Relaxed structures from a DFT study of Zn on Zr's site in Pb2ZrTiO6 (R3m)

They can include metastable forms and reference structures, such as a clean host or a free molecule. Learned potentials proposed many of the starting structures, and made any amorphous part.

A periodic cell (O36Pb12Ti6ZnZr5, charge -2), relaxed in r2SCAN:
60
Lattice="5.7339 -6.621 -4.7477 -2.867 8.2762 -4.7477 5.7339 6.621 4.7477" pbc="T T T"
O 4.19 2.265 -7.597
Ti 2.895 1.681 -6.249
O 5.745 -1.709 -5.273
O 4.234 0.765 -5.275
O 2.831 3.303 -5.304
O 7.102 5.705 -5.294
O 1.438 5.765 -5.319
O 4.281 5.771 -5.312
Pb 2.92 -1.627 -4.785
Pb 0.09 3.224 -4.789
Pb 5.769 3.379 -4.808
Zr 5.768 0.021 -3.907
Zr 2.872 4.986 -3.867
Zr 8.645 4.987 -3.937
O 4.306 -0.949 -2.869
O 7.248 -0.931 -2.875
O 5.699 1.731 -2.858
O 1.359 4.021 -2.875
O 7.123 4.003 -2.928
O 4.406 4.119 -2.873
O 2.747 6.72 -2.862
O 7.208 9.04 -2.882
O 1.465 9.071 -2.883
O 8.423 6.647 -2.819
O 4.197 9.028 -2.846
Pb 0.065 6.967 -2.554
Pb 5.684 -3.193 -2.458
Pb 8.683 1.809 -2.482
Pb 5.906 6.672 -2.478
Pb 2.867 1.636 -2.312
Ti 2.817 -1.691 -1.51
Ti 8.566 -1.632 -1.496
Ti 0.016 3.344 -1.505
Ti 5.755 3.323 -1.537
Ti 2.91 8.247 -1.504
O 2.967 -0.031 -0.573
O 1.404 2.435 -0.562
O 10.045 2.444 -0.56
O 4.369 2.525 -0.554
O 7.197 2.485 -0.589
O 5.82 4.979 -0.596
O 1.381 7.493 -0.577
O 7.098 7.514 -0.561
O 2.825 9.911 -0.579
O 8.647 -0.032 -0.545
O 4.267 7.441 -0.526
O 4.339 12.47 -0.471
Pb 5.46 0.104 -0.07
Pb 0.018 0.15 -0.034
Pb 2.842 4.763 0.003
Zn 2.717 1.652 0.909
Zr 8.535 1.65 0.861
Zr 5.733 6.563 0.872
O 2.923 3.385 1.875
O 8.646 3.401 1.87
O 4.244 5.677 1.89
O 7.328 5.795 1.878
O 5.695 8.323 1.873
O 4.325 10.612 1.89
Pb 5.307 3.094 2.154

A periodic cell (O36Pb12Ti6ZnZr5), relaxed in r2SCAN:
60
Lattice="5.7339 -6.621 -4.7477 -2.867 8.2762 -4.7477 5.7339 6.621 4.7477" pbc="T T T"
O 4.109 2.276 -7.572
Ti 2.915 1.658 -6.247
O 5.829 -1.62 -5.363
O 7.065 5.652 -5.361
O 2.893 3.336 -5.276
O 1.384 5.714 -5.289
O 4.225 5.916 -5.254
O 4.194 0.747 -5.218
Pb 0.127 3.269 -4.86
Pb 2.972 -1.659 -4.801
Pb 5.718 3.214 -4.771
Zr 8.658 4.99 -3.984
Zr 5.793 -0.011 -3.846
Zr 2.88 4.979 -3.837
O 7.168 3.892 -3
O 4.386 -1.04 -2.857
O 7.416 -0.809 -2.886
O 1.699 -0.67 -2.909
O 1.333 4.045 -2.91
O 4.213 8.935 -2.9
O 1.486 9.207 -2.904
O 5.579 1.701 -2.761
O 2.604 6.741 -2.806
O 8.339 6.65 -2.836
O 7.188 9.117 -2.847
O 4.394 4.162 -2.744
Pb 2.005 11.302 -2.57
Pb 5.769 -3.41 -2.455
Pb 2.779 1.501 -2.462
Pb 8.668 1.858 -2.497
Pb 5.897 6.741 -2.503
Pb 0.087 6.666 -2.445
Ti 2.861 -1.707 -1.491
Ti 8.468 -1.599 -1.465
Ti 0.023 3.295 -1.513
Ti 5.83 3.408 -1.518
Ti 2.917 8.22 -1.531
O 2.894 10.081 -0.815
O 6.062 5.076 -0.692
O 8.794 -0.025 -0.567
O 3.069 0.054 -0.619
O 1.457 2.498 -0.588
O 7.263 2.466 -0.645
O 10.068 2.545 -0.502
O 4.197 7.433 -0.468
O 7.049 7.624 -0.538
O 1.33 7.669 -0.534
O 4.315 12.64 -0.421
Pb 5.469 0.142 -0.133
O 4.614 2.807 -0.141
Pb 2.816 4.638 -0.098
Pb 11.403 0.046 -0.044
Zn 2.619 1.472 0.831
Zr 5.777 6.564 0.837
Zr 8.51 1.692 0.883
O 4.51 5.221 1.796
O 2.692 3.291 1.905
O 8.445 3.424 1.914
O 5.682 8.286 1.931
O 4.321 10.644 1.856

A periodic cell (O36Pb12Ti6ZnZr5, charge -1, atomic moments summing to 0.9 μB), relaxed in r2SCAN:
60
Lattice="5.7339 -6.621 -4.7477 -2.867 8.2762 -4.7477 5.7339 6.621 4.7477" pbc="T T T"
O 4.217 2.189 -7.588
Ti 2.896 1.678 -6.247
O 5.819 -1.669 -5.32
O 4.196 0.704 -5.265
O 2.911 3.304 -5.295
O 7.075 5.649 -5.319
O 1.399 5.697 -5.325
O 4.244 5.851 -5.319
Pb 5.728 -6.508 -4.768
Pb 2.931 -1.623 -4.797
Pb 0.093 3.241 -4.809
Pb 5.741 3.336 -4.807
Zr 5.782 0.012 -3.892
Zr 2.87 4.984 -3.871
Zr 8.638 4.985 -3.94
O 4.365 -1.035 -2.876
O 7.322 -0.863 -2.885
O 1.647 -0.754 -2.873
O 5.615 1.726 -2.852
O 7.158 3.936 -2.936
O 1.389 3.977 -2.881
O 4.439 4.192 -2.871
O 2.659 6.738 -2.871
O 7.254 9.127 -2.877
O 1.529 9.176 -2.893
O 8.351 6.653 -2.832
O 4.242 8.959 -2.839
Pb 5.646 -3.226 -2.457
Pb 8.702 1.828 -2.477
Pb 5.863 6.671 -2.467
Pb 0.025 6.816 -2.499
Pb 2.892 1.635 -2.311
Ti 2.809 -1.69 -1.506
Ti 8.538 -1.61 -1.5
Ti 0.026 3.329 -1.5
Ti 5.78 3.338 -1.532
Ti 2.91 8.234 -1.505
O 3.061 -0.02 -0.579
O 1.386 2.413 -0.552
O 7.169 2.437 -0.584
O 5.896 4.996 -0.606
O 1.333 7.578 -0.588
O 7.063 7.576 -0.559
O 2.899 9.933 -0.608
O 8.737 -0.027 -0.549
O 10.016 2.528 -0.548
O 4.358 2.606 -0.546
O 4.222 7.382 -0.515
O 4.3 12.559 -0.458
Pb 5.468 0.113 -0.076
Pb 2.863 4.73 -0.035
Zn 2.693 1.596 0.917
Zr 8.528 1.663 0.874
Zr 5.758 6.573 0.877
O 2.883 3.361 1.866
O 8.545 3.407 1.888
O 4.319 5.564 1.877
O 5.615 8.326 1.886
O 4.356 10.691 1.888
Pb 5.195 3.088 2.189

A periodic cell (O36Pb12Ti6ZnZr5), relaxed in r2SCAN:
60
Lattice="5.7339 -6.621 -4.7477 -2.867 8.2762 -4.7477 5.7339 6.621 4.7477" pbc="T T T"
O 3.236 0.179 -7.633
O 3.878 3.042 -7.629
Pb 2.877 4.943 -7.02
Ti 2.801 1.614 -6.252
O 5.476 -1.633 -5.39
O 4.397 5.494 -5.356
O 1.649 5.979 -5.389
O 4.394 1.047 -5.339
O 2.578 3.334 -5.342
O 7.218 5.941 -5.253
Pb 5.782 3.304 -4.806
Zr 5.677 -0.006 -3.906
Zr 8.641 5.022 -3.914
Zr 2.865 4.946 -3.838
O 3.566 -3.307 -2.932
O 6.833 -1.471 -2.922
O 4.061 -0.633 -2.898
O 4.321 3.941 -2.875
O 1.241 4.251 -2.885
O 7.058 4.267 -2.855
O 3.015 6.706 -2.853
O 7.119 8.735 -2.898
O 5.951 1.694 -2.818
O 1.496 8.999 -2.809
O 4.202 9.207 -2.813
Pb 8.682 1.663 -2.556
Pb 0.01 6.621 -2.476
Pb 5.669 6.591 -2.466
Pb 2.914 1.692 -2.321
Ti -0.005 3.313 -1.551
Ti 8.679 -1.731 -1.512
Ti 2.839 -1.604 -1.508
Ti 5.792 3.295 -1.481
Ti 2.845 8.232 -1.466
O 8.36 -0.045 -0.618
O 10.132 2.269 -0.632
O 4.427 2.407 -0.551
O 1.46 2.641 -0.592
O 5.586 4.961 -0.557
O 2.764 -0.046 -0.498
O 7.268 2.673 -0.458
O 1.547 7.296 -0.475
O 7.278 7.278 -0.545
O 4.397 7.569 -0.548
O 2.743 9.92 -0.524
O 4.525 12.236 -0.526
Pb 0.138 0.227 -0.072
Pb 2.852 4.706 -0.055
Pb 8.634 4.89 -0.093
Pb 5.688 9.866 -0.129
Pb 5.522 0.053 -0.046
Zr 8.613 1.515 0.804
Zr 5.726 6.54 0.896
Zn 2.831 1.661 1.03
O 3.179 3.447 1.89
O 7.178 5.471 1.898
O 4.026 5.947 1.874
O 5.881 8.321 1.858
O 4.275 10.535 1.85
Pb 5.551 3.021 2.137

A periodic cell (O36Pb12Ti6ZnZr5, charge -2), relaxed in r2SCAN:
60
Lattice="5.7339 -6.621 -4.7477 -2.867 8.2762 -4.7477 5.7339 6.621 4.7477" pbc="T T T"
O 4.289 2.467 -7.635
O 2.985 0.098 -7.542
Ti 2.827 1.634 -6.213
O 4.378 0.896 -5.313
O 2.945 3.314 -5.283
O 4.345 5.756 -5.266
O 7.171 5.791 -5.282
O 5.674 -1.683 -5.228
O 1.423 5.847 -5.231
Pb 5.684 3.34 -4.751
Zr 5.736 -0.006 -3.869
Zr 2.808 4.946 -3.896
Zr 8.572 5.042 -3.866
O 4.14 -0.828 -2.868
O 4.4 4.117 -2.862
O 3.042 6.687 -2.857
O 4.225 9.111 -2.857
O 7.2 -0.879 -2.815
O 5.719 1.757 -2.838
O 1.338 4.086 -2.826
O 7.119 4.075 -2.841
O 1.531 8.895 -2.829
O 7.282 9.065 -2.775
Pb 6.133 -3.464 -2.547
Pb 5.512 6.538 -2.483
Pb -0.069 6.991 -2.54
Pb 8.592 1.752 -2.445
Pb 2.855 1.668 -2.276
Ti 2.944 -1.676 -1.51
Ti 8.643 -1.64 -1.465
Ti 5.719 3.283 -1.474
Ti -0.02 3.391 -1.509
Ti 2.828 8.304 -1.481
O 2.755 -0.052 -0.583
O 1.329 2.468 -0.565
O 9.978 2.495 -0.574
O 5.69 4.97 -0.569
O 4.367 7.486 -0.583
O 4.324 12.334 -0.564
O 8.537 0 -0.52
O 4.29 2.475 -0.536
O 7.145 2.497 -0.528
O 1.485 7.421 -0.499
O 7.255 7.417 -0.466
O 2.905 9.911 -0.525
Pb 0.341 0.212 -0.073
Pb 5.764 0.046 0.018
Pb 2.841 4.847 0.038
Pb 8.581 4.963 -0.021
Pb 5.611 9.908 -0.029
Zr 8.691 1.61 0.893
Zr 5.705 6.628 0.878
Zn 3.062 1.718 0.984
O 2.778 3.447 1.912
O 8.538 3.398 1.874
O 7.144 5.644 1.896
O 4.173 5.746 1.887
O 5.694 8.356 1.886
O 4.341 10.648 1.86
Pb 5.928 3.367 2.286

A periodic cell (O36Pb12Ti6ZnZr5, charge -2), relaxed in r2SCAN:
60
Lattice="5.7339 -6.621 -4.7477 -2.867 8.2762 -4.7477 5.7339 6.621 4.7477" pbc="T T T"
O 4.2 2.425 -7.612
Ti 2.862 1.656 -6.257
O 5.706 -1.678 -5.287
O 4.303 0.843 -5.315
O 2.863 3.314 -5.321
O 7.141 5.749 -5.325
O 1.423 5.804 -5.283
O 4.314 5.761 -5.314
Pb 2.894 -1.646 -4.762
Pb 5.739 3.35 -4.782
Zr 5.75 -0.009 -3.892
Zr 2.846 4.969 -3.891
Zr 8.621 5.013 -3.919
O 7.236 -0.925 -2.875
O 4.209 -0.824 -2.87
O 5.75 1.754 -2.883
O 1.336 4.062 -2.879
O 4.39 4.102 -2.885
O 7.104 4.082 -2.9
O 2.868 6.717 -2.878
O 8.611 6.716 -2.864
O 1.517 9.036 -2.87
O 7.232 9.036 -2.87
O 4.218 9.063 -2.882
Pb 6.03 -3.429 -2.512
Pb 8.644 1.774 -2.461
Pb 5.741 6.643 -2.452
Pb 0.009 6.971 -2.524
Pb 2.862 1.586 -2.316
Ti 2.877 -1.719 -1.509
Ti 8.595 -1.615 -1.503
Ti 5.739 3.309 -1.522
Ti 0.004 3.36 -1.518
Ti 2.877 8.258 -1.514
O 2.849 -0.036 -0.556
O 8.594 0.002 -0.581
O 1.381 2.473 -0.569
O 4.343 2.489 -0.563
O 7.185 2.504 -0.585
O 10.022 2.472 -0.591
O 5.737 4.98 -0.6
O 7.164 7.446 -0.575
O 1.429 7.458 -0.574
O 4.321 7.467 -0.59
O 2.849 9.923 -0.583
O 4.328 12.391 -0.546
Pb 0.18 0.141 -0.055
Pb 5.58 0.073 -0.033
Pb 2.863 4.776 -0.017
Pb 5.731 9.906 -0.042
Zn 2.865 1.648 0.871
Zr 8.607 1.66 0.866
Zr 5.729 6.583 0.873
O 8.622 3.426 1.849
O 2.848 3.391 1.87
O 4.214 5.692 1.863
O 7.26 5.766 1.869
O 5.702 8.345 1.853
O 4.334 10.632 1.853
Pb 5.445 3.147 2.229

A periodic cell (O78Pb26Ti13ZnZr12, charge -2), relaxed in r2SCAN:
130
Lattice="11.4679 -3.3105 4.7477 8.6009 1.6552 -9.4954 2.867 8.2762 9.4954" pbc="T T T"
O 9.954 2.436 -7.608
Ti 8.614 1.659 -6.239
O 7.149 0.846 -5.329
O 10.008 0.815 -5.299
O 15.73 0.81 -5.29
O 12.866 0.882 -5.314
O 8.617 3.325 -5.324
Pb 11.479 3.302 -4.772
Zr 11.477 0.015 -3.877
Zr 17.206 0.012 -3.887
Zr 8.597 4.958 -3.856
O 13.002 -0.866 -2.874
O 15.695 -0.879 -2.87
O 18.727 -0.84 -2.872
O 5.696 1.762 -2.867
O 11.462 1.754 -2.859
O 17.173 1.767 -2.867
O 7.074 4.085 -2.862
O 10.131 4.105 -2.863
O 12.827 4.077 -2.89
Pb 14.357 1.673 -2.42
Pb 11.428 6.685 -2.421
Pb 8.598 1.669 -2.282
Ti 14.326 -1.629 -1.492
Ti 5.735 3.335 -1.494
Ti 11.474 3.338 -1.5
Ti 17.206 3.318 -1.498
O 2.871 0.018 -0.569
O 8.674 -0.026 -0.566
O 14.385 0.02 -0.575
O 4.272 2.503 -0.583
O 12.92 2.496 -0.573
O 15.77 2.504 -0.563
O 18.636 2.48 -0.571
O 11.493 4.99 -0.564
O 17.223 4.98 -0.581
O 10.056 7.471 -0.579
O 12.89 7.49 -0.568
O 7.131 2.483 -0.545
O 10.082 2.514 -0.549
Pb 17.161 0.019 -0.025
Pb 5.831 0.11 0.003
Pb 11.225 0.14 -0.041
Pb 8.582 4.825 0.004
Pb 14.344 4.984 -0.009
Zr 2.863 1.664 0.879
Zn 8.502 1.696 0.928
Zr 14.29 1.673 0.895
Zr 11.46 6.62 0.891
O 11.4 -1.536 1.893
O 7.101 0.659 1.904
O 4.408 0.841 1.872
O 10.105 0.82 1.883
O 12.813 0.772 1.904
O 15.83 0.776 1.865
O 2.858 3.424 1.864
O 8.676 3.441 1.894
O 14.359 3.426 1.884
O 20.079 3.402 1.866
O 7.236 5.726 1.88
O 15.711 5.738 1.856
O 18.716 5.724 1.875
O 9.946 5.775 1.893
O 13.02 5.798 1.88
O 11.428 8.396 1.867
Pb 8.629 -1.3 2.223
Pb 11.096 3.15 2.188
Pb 14.37 -1.611 2.308
Pb 5.748 3.34 2.313
Pb 17.193 3.395 2.311
Pb 8.61 8.318 2.312
Pb 14.436 8.252 2.305
Ti 5.757 0.039 3.245
Ti 11.483 0.018 3.244
Ti 8.582 4.982 3.249
Ti 14.29 4.954 3.248
Ti 20.074 5.016 3.258
O 9.989 -0.768 4.176
O 12.879 -0.83 4.186
O 5.75 1.68 4.18
O 11.445 1.67 4.183
O 17.191 1.664 4.182
O 4.305 4.135 4.154
O 10.009 4.132 4.196
O 15.777 4.142 4.168
O 7.154 4.153 4.18
O 18.624 4.161 4.169
O 8.601 6.637 4.182
O 14.383 6.649 4.154
O 20.084 6.597 4.233
O 12.937 4.206 4.265
Pb 8.608 1.688 4.724
Pb 14.344 1.687 4.722
Pb 11.486 6.63 4.715
Pb 17.223 6.64 4.709
Pb 5.716 6.672 4.723
Zr 5.727 3.338 5.628
Zr 11.473 3.325 5.601
Zr 17.214 3.334 5.614
Zr 8.61 8.289 5.626
O 9.954 2.423 6.615
O 12.982 2.444 6.627
O 15.686 2.439 6.609
O 7.257 2.473 6.63
O 5.722 5.088 6.619
O 11.42 5.066 6.626
O 17.211 5.075 6.623
O 12.85 7.343 6.605
O 4.381 7.427 6.619
O 7.081 7.411 6.617
O 10.141 7.435 6.63
Pb 11.465 0.008 7.067
Pb 8.583 4.961 7.068
Pb 14.338 4.998 7.06
Ti 14.328 1.672 7.994
Ti 5.736 6.645 8.005
Ti 11.458 6.619 7.988
O 12.897 0.838 8.924
O 14.344 3.312 8.928
O 7.15 5.771 8.916
O 10.025 5.83 8.94
O 12.904 5.773 8.912
O 15.78 5.78 8.923
O 18.633 5.802 8.929
Pb 11.486 3.303 9.485
Zr 8.624 4.994 10.375
Zr 14.323 5.014 10.381
O 12.837 4.055 11.362
O 8.49 6.709 11.401
Pb 14.327 4.952 14.218

A periodic cell (O78Pb26Ti13ZnZr12, charge -2), relaxed in r2SCAN:
130
Lattice="11.4679 -3.3105 4.7477 8.6009 1.6552 -9.4954 2.867 8.2762 9.4954" pbc="T T T"
O 9.949 2.434 -7.617
Ti 8.606 1.657 -6.241
O 7.164 0.819 -5.323
O 10.034 0.82 -5.316
O 12.893 0.829 -5.308
O 15.775 0.842 -5.302
O 8.599 3.31 -5.321
Pb 11.479 3.305 -4.771
Zr 11.471 -0.008 -3.861
Zr 17.205 -0.007 -3.883
Zr 8.6 4.948 -3.859
O 12.991 -0.885 -2.869
O 15.683 -0.875 -2.872
O 18.714 -0.889 -2.867
O 11.48 1.749 -2.865
O 17.203 1.749 -2.866
O 5.72 1.752 -2.873
O 7.066 4.092 -2.862
O 10.131 4.085 -2.867
O 12.822 4.077 -2.88
Pb 14.345 1.661 -2.422
Pb 11.437 6.653 -2.426
Pb 8.6 1.642 -2.287
Ti 14.324 -1.646 -1.491
Ti 5.724 3.322 -1.497
Ti 11.473 3.313 -1.493
Ti 17.2 3.309 -1.496
O 2.828 0.008 -0.574
O 14.355 0.003 -0.569
O 4.282 2.472 -0.572
O 7.123 2.485 -0.55
O 12.916 2.484 -0.569
O 15.77 2.473 -0.569
O 18.641 2.485 -0.566
O 11.471 4.973 -0.564
O 17.194 4.964 -0.572
O 10.056 7.469 -0.572
O 12.899 7.456 -0.569
O 8.595 -0.035 -0.549
O 10.065 2.498 -0.549
Pb 17.178 0.005 -0.019
Pb 5.902 0.113 -0.014
Pb 11.315 0.083 -0.004
Pb 8.606 4.801 -0.005
Pb 14.351 4.984 -0.013
Zr 2.888 1.651 0.894
Zn 8.604 1.659 0.897
Zr 14.312 1.665 0.894
Zr 11.459 6.608 0.885
O 11.475 -1.558 1.891
O 4.392 0.778 1.892
O 7.078 0.771 1.904
O 10.122 0.761 1.897
O 12.805 0.791 1.893
O 15.831 0.761 1.87
O 2.85 3.418 1.875
O 8.599 3.417 1.893
O 14.361 3.426 1.875
O 20.087 3.389 1.871
O 7.241 5.729 1.895
O 9.948 5.741 1.889
O 18.705 5.687 1.868
O 13.012 5.78 1.873
O 15.699 5.76 1.873
O 11.466 8.373 1.876
Pb 8.601 -1.314 2.243
Pb 6.026 3.17 2.246
Pb 11.183 3.15 2.249
Pb 14.332 -1.65 2.321
Pb 17.221 3.38 2.316
Pb 14.345 8.241 2.321
Pb 8.598 8.304 2.314
Ti 8.602 4.977 3.25
Ti 5.731 0.004 3.252
Ti 11.473 -0.005 3.256
Ti 14.299 4.941 3.253
Ti 20.075 5.002 3.263
O 10.029 -0.826 4.188
O 12.904 -0.824 4.186
O 5.739 1.66 4.188
O 11.444 1.657 4.186
O 17.179 1.653 4.191
O 7.177 4.12 4.187
O 10.026 4.126 4.183
O 12.92 4.149 4.22
O 18.619 4.145 4.17
O 4.289 4.16 4.215
O 15.777 4.154 4.173
O 8.597 6.621 4.182
O 14.332 6.631 4.174
O 20.054 6.592 4.223
Pb 8.6 1.664 4.739
Pb 14.335 1.661 4.732
Pb 5.708 6.632 4.727
Pb 11.48 6.629 4.727
Pb 17.211 6.605 4.716
Zr 5.723 3.322 5.618
Zr 11.473 3.317 5.618
Zr 17.217 3.297 5.622
Zr 8.6 8.276 5.628
O 7.248 2.433 6.626
O 9.942 2.434 6.623
O 12.962 2.419 6.624
O 15.646 2.485 6.617
O 5.755 5.069 6.625
O 11.461 5.068 6.619
O 17.213 5.062 6.617
O 4.372 7.385 6.615
O 7.07 7.412 6.622
O 10.109 7.397 6.629
O 12.808 7.403 6.623
Pb 11.49 0.021 7.069
Pb 14.364 4.913 7.063
Pb 8.587 4.958 7.075
Ti 14.369 1.627 8.002
Ti 5.739 6.629 8.006
Ti 11.472 6.61 7.996
O 12.9 0.813 8.925
O 14.327 3.313 8.919
O 7.158 5.775 8.925
O 10.033 5.779 8.923
O 12.907 5.792 8.929
O 15.786 5.753 8.922
O 18.644 5.8 8.918
Pb 11.48 3.289 9.477
Pb 2.878 8.266 9.471
Zr 8.62 4.994 10.381
Zr 14.319 4.981 10.378
O 12.821 4.06 11.369
O 8.613 6.718 11.401

A periodic cell (O36Pb12Ti6ZnZr5, charge -1, net moment 1 μB), relaxed in HSE06:
60
Lattice="5.7339 -6.621 -4.7477 -2.867 8.2762 -4.7477 5.7339 6.621 4.7477" pbc="T T T"
O 4.187 2.213 -7.585
Ti 2.905 1.69 -6.228
O 5.786 -1.673 -5.335
O 4.227 0.742 -5.283
O 2.878 3.295 -5.298
O 1.416 5.717 -5.342
O 7.09 5.676 -5.344
O 4.255 5.84 -5.33
Pb 0.087 3.24 -4.756
Pb 5.725 -6.531 -4.723
Pb 2.955 -1.634 -4.749
Pb 5.718 3.322 -4.736
Zr 5.796 0.015 -3.889
Zr 2.858 5.003 -3.859
Zr 8.639 4.971 -3.931
O 4.365 -0.993 -2.898
O 7.333 -0.874 -2.901
O 1.642 -0.79 -2.879
O 5.672 1.732 -2.876
O 1.365 4.025 -2.893
O 7.14 3.979 -2.942
O 4.412 4.174 -2.894
O 8.399 6.645 -2.858
O 2.677 6.762 -2.888
O 7.236 9.098 -2.89
O 1.539 9.23 -2.923
O 4.247 8.968 -2.845
Pb 0.002 6.806 -2.459
Pb 2.204 11.336 -2.476
Pb 5.622 -3.228 -2.433
Pb 8.699 1.842 -2.445
Pb 5.91 6.663 -2.448
Pb 2.894 1.633 -2.289
Ti 2.803 -1.691 -1.485
Ti 8.501 -1.589 -1.487
Ti 0.032 3.332 -1.485
Ti 5.778 3.339 -1.507
Ti 2.936 8.218 -1.502
O 3.015 -0.031 -0.591
O 8.687 -0.031 -0.573
O 1.391 2.439 -0.575
O 7.18 2.463 -0.585
O 10.028 2.509 -0.573
O 4.376 2.602 -0.59
O 5.862 4.997 -0.62
O 1.353 7.544 -0.623
O 7.094 7.527 -0.578
O 2.872 9.942 -0.642
O 4.221 7.406 -0.517
O 4.329 12.513 -0.476
Pb 5.469 0.127 -0.062
Pb 2.891 4.738 -0.013
Zn 2.658 1.596 0.916
Zr 8.526 1.66 0.891
Zr 5.779 6.565 0.889
O 2.883 3.356 1.851
O 8.599 3.404 1.878
O 4.344 5.533 1.861
O 5.661 8.315 1.87
O 4.347 10.657 1.864

A periodic cell (O36Pb12Ti6ZnZr5, charge -2), relaxed in HSE06:
60
Lattice="5.7339 -6.621 -4.7477 -2.867 8.2762 -4.7477 5.7339 6.621 4.7477" pbc="T T T"
O 4.17 2.263 -7.593
Ti 2.897 1.682 -6.228
O 5.742 -1.719 -5.287
O 4.237 0.783 -5.289
O 2.831 3.291 -5.313
O 7.1 5.715 -5.316
O 1.437 5.767 -5.338
O 4.286 5.772 -5.326
Pb 0.085 3.234 -4.751
Pb 5.766 3.373 -4.763
Pb 5.754 -6.484 -4.74
Pb 2.919 -1.635 -4.744
Zr 5.772 0.023 -3.898
Zr 2.87 4.988 -3.856
Zr 8.645 4.984 -3.93
O 4.3 -0.947 -2.899
O 7.246 -0.926 -2.884
O 5.718 1.733 -2.876
O 1.351 4.036 -2.889
O 7.116 4.022 -2.942
O 4.403 4.117 -2.892
O 2.757 6.718 -2.873
O 4.199 9.028 -2.856
O 7.207 9.041 -2.897
O 1.471 9.062 -2.894
O 8.436 6.648 -2.843
Pb 8.69 1.806 -2.455
Pb 5.917 6.668 -2.457
Pb 0.064 6.983 -2.524
Pb 5.683 -3.191 -2.428
Pb 2.871 1.636 -2.281
Ti 2.808 -1.703 -1.497
Ti 8.566 -1.624 -1.477
Ti 5.761 3.324 -1.521
Ti 0.016 3.351 -1.491
Ti 2.921 8.246 -1.488
O 2.956 -0.056 -0.601
O 8.629 -0.04 -0.561
O 1.392 2.445 -0.578
O 10.047 2.445 -0.582
O 4.387 2.527 -0.59
O 7.196 2.489 -0.601
O 5.806 4.974 -0.607
O 1.39 7.489 -0.593
O 7.109 7.499 -0.579
O 2.821 9.903 -0.598
O 4.262 7.447 -0.54
O 4.345 12.452 -0.488
Pb 5.463 0.103 -0.035
Pb 2.849 4.779 0.035
Zr 8.532 1.648 0.871
Zn 2.711 1.654 0.937
Zr 5.738 6.563 0.881
O 5.707 8.324 1.849
O 2.931 3.403 1.867
O 8.638 3.393 1.858
O 4.242 5.69 1.877
O 7.314 5.772 1.865
O 4.325 10.617 1.874
Pb 5.292 3.092 2.177

A periodic cell (O36Pb12Ti6ZnZr5, charge -1, net moment 1 μB), relaxed in HSE06:
60
Lattice="5.7339 -6.621 -4.7477 -2.867 8.2762 -4.7477 5.7339 6.621 4.7477" pbc="T T T"
O 4.21 2.325 -7.591
Ti 2.912 1.704 -6.23
O 4.31 5.754 -5.354
O 5.761 -1.714 -5.279
O 4.26 0.806 -5.295
O 2.818 3.287 -5.299
O 7.117 5.719 -5.3
O 1.44 5.768 -5.345
Pb 2.926 -1.625 -4.757
Pb 5.78 3.4 -4.753
Pb 5.779 -6.447 -4.727
Pb 0.079 3.226 -4.735
Zr 5.762 0.039 -3.881
Zr 2.87 4.988 -3.878
Zr 8.647 5.007 -3.912
O 4.291 -0.941 -2.899
O 7.256 -0.912 -2.897
O 5.739 1.75 -2.873
O 1.367 4.021 -2.883
O 7.129 4.04 -2.914
O 4.394 4.11 -2.899
O 2.785 6.712 -2.878
O 1.47 9.062 -2.898
O 7.226 9.053 -2.887
O 8.485 6.672 -2.841
O 4.202 9.05 -2.838
Pb 5.592 -3.174 -2.455
Pb 8.659 1.877 -2.466
Pb 5.932 6.643 -2.45
Pb 0.051 7 -2.527
Pb 2.604 11.348 -2.481
Pb 2.852 1.674 -2.315
Ti 2.798 -1.688 -1.502
Ti 8.575 -1.592 -1.458
Ti 5.732 3.313 -1.5
Ti 0.015 3.357 -1.479
Ti 2.925 8.23 -1.496
O 2.931 -0.059 -0.602
O 8.642 -0.029 -0.555
O 1.41 2.452 -0.573
O 4.365 2.506 -0.592
O 7.188 2.496 -0.577
O 10.05 2.46 -0.567
O 5.788 4.976 -0.619
O 1.412 7.435 -0.595
O 7.118 7.462 -0.565
O 2.835 9.888 -0.582
O 4.229 7.386 -0.53
O 4.333 12.41 -0.526
Pb 2.776 4.94 -0.078
Pb 5.48 0.095 -0.028
Zn 2.778 1.622 0.833
Zr 8.551 1.646 0.874
Zr 5.737 6.539 0.873
O 4.21 5.514 1.818
O 2.956 3.418 1.88
O 8.66 3.393 1.862
O 7.283 5.725 1.864
O 5.694 8.278 1.862
O 4.333 10.608 1.885

A periodic cell (O36Pb12Ti6ZnZr5), relaxed in HSE06:
60
Lattice="5.7339 -6.621 -4.7477 -2.867 8.2762 -4.7477 5.7339 6.621 4.7477" pbc="T T T"
O 3.211 0.179 -7.642
O 3.851 3.086 -7.643
Pb 2.865 4.954 -7.007
Ti 2.788 1.612 -6.236
O 5.491 -1.632 -5.418
O 4.372 1.027 -5.356
O 2.594 3.334 -5.355
O 4.388 5.507 -5.375
O 1.643 5.966 -5.405
O 7.206 5.917 -5.258
Pb 5.775 3.295 -4.751
Zr 5.663 -0.018 -3.897
Zr 8.644 5.018 -3.903
Zr 2.865 4.953 -3.837
O 3.596 -3.332 -2.949
O 6.796 -1.496 -2.945
O 4.051 -0.636 -2.919
O 4.33 3.964 -2.886
O 1.252 4.23 -2.91
O 7.078 4.239 -2.869
O 2.993 6.706 -2.861
O 7.118 8.729 -2.911
O 5.928 1.684 -2.836
O 1.513 9.009 -2.814
O 4.217 9.19 -2.841
Pb 2.686 11.283 -2.578
Pb 8.706 1.671 -2.525
Pb 0.001 6.604 -2.451
Pb 5.654 6.593 -2.437
Pb 2.926 1.7 -2.302
Ti 8.693 -1.739 -1.489
Ti 2.833 -1.588 -1.485
Ti 0 3.317 -1.547
Ti 5.8 3.297 -1.465
Ti 2.837 8.227 -1.448
O 10.128 2.284 -0.662
O 8.403 -0.056 -0.628
O 4.434 2.433 -0.574
O 1.45 2.648 -0.633
O 5.621 4.955 -0.56
O 7.268 7.307 -0.554
O 4.376 7.544 -0.564
O 2.775 -0.054 -0.51
O 7.259 2.651 -0.476
O 1.53 7.321 -0.489
O 2.765 9.911 -0.538
O 4.517 12.262 -0.544
Pb 8.641 4.891 -0.05
Pb 5.687 9.872 -0.095
Pb 5.536 0.06 -0.001
Pb 0.129 0.236 -0.037
Pb 2.853 4.7 -0.025
Zr 8.626 1.515 0.808
Zr 5.722 6.538 0.909
Zn 2.825 1.673 1.069
O 5.852 8.318 1.835
O 4.29 10.56 1.828
O 3.197 3.459 1.885
O 7.188 5.493 1.888
O 4.039 5.931 1.874
